Pt8Ag (P-31m)

The starting structure is a calculated one from the Alexandria database (agm005548343).

The geometry is from r2SCAN (our DFT code, 500 eV cutoff) under symmetry constraints. Single-point runs followed with the hybrid HSE06 (our DFT code). Values from PBEsol (our DFT code) and the machine-learned potential SevenNet-l3i5 follow a separate relaxation.

Computing times, on virtual CPUs of a shared AMD EPYC server
Method | k-points | One run
r2SCAN (our DFT code) | 8×8×5 | 59 s on 1 CPU
r2SCAN (VASP) | 8×8×5 | not given
PBEsol (our DFT code) | 8×8×5 | 42 s on 1 CPU
MS1 (VASP) | 8×8×5 | not given
r2SCAN+SOC (our DFT code) | 8×8×5 | 70 s on 2 CPUs
HSE06 (our DFT code) | 8×8×5 | 55 s on 8 CPUs
SevenNet-l3i5 | n/a | under 1 s on 1 CPU
One run is the wall time to compute the 9-atom cell from scratch, at fixed geometry with those k-points, plus any analysis of its bands, orbitals and charges, which differs between methods.

HSE06 tends to make a metal's bands too wide and its moments too large, so a GGA is often nearer to measurement. The density of states is a broadened average over interpolated bands, and can be 20% or more from the value at the Fermi level itself.

The crystal is trigonal, P-31m (No. 162), with a = 4.839 Å, c = 6.847 Å. Its sites are Ag 1a (0, 0, 0); Pt 2c (1/3, 2/3, 0), 6k (0, 0.3348, 0.333).

At 0 K, PBEsol finds no imaginary vibration at the zone centre.

Property | r2SCAN | HSE06 | PBEsol | SevenNet-l3i5
Formation energy (eV/atom) | 0.014 | n/a | 0.021 | 0.011
Volume per atom (Å³) | 15.43 | n/a | 15.15 | 15.83
Bulk modulus (GPa) | n/a | n/a | 267 | 212
Density of states at E_F (states/eV per atom) | 1.37 | 1.00 | 1.45 | n/a
Shear modulus (GPa) | n/a | n/a | 75 | 55
Debye temperature from elasticity (K) | n/a | n/a | 261 | 226
Highest phonon at Γ (cm⁻¹) | n/a | n/a | 193 | 170

It has no band gap in r2SCAN, and the states at the Fermi level are mainly Pt d. It has none in HSE06 either.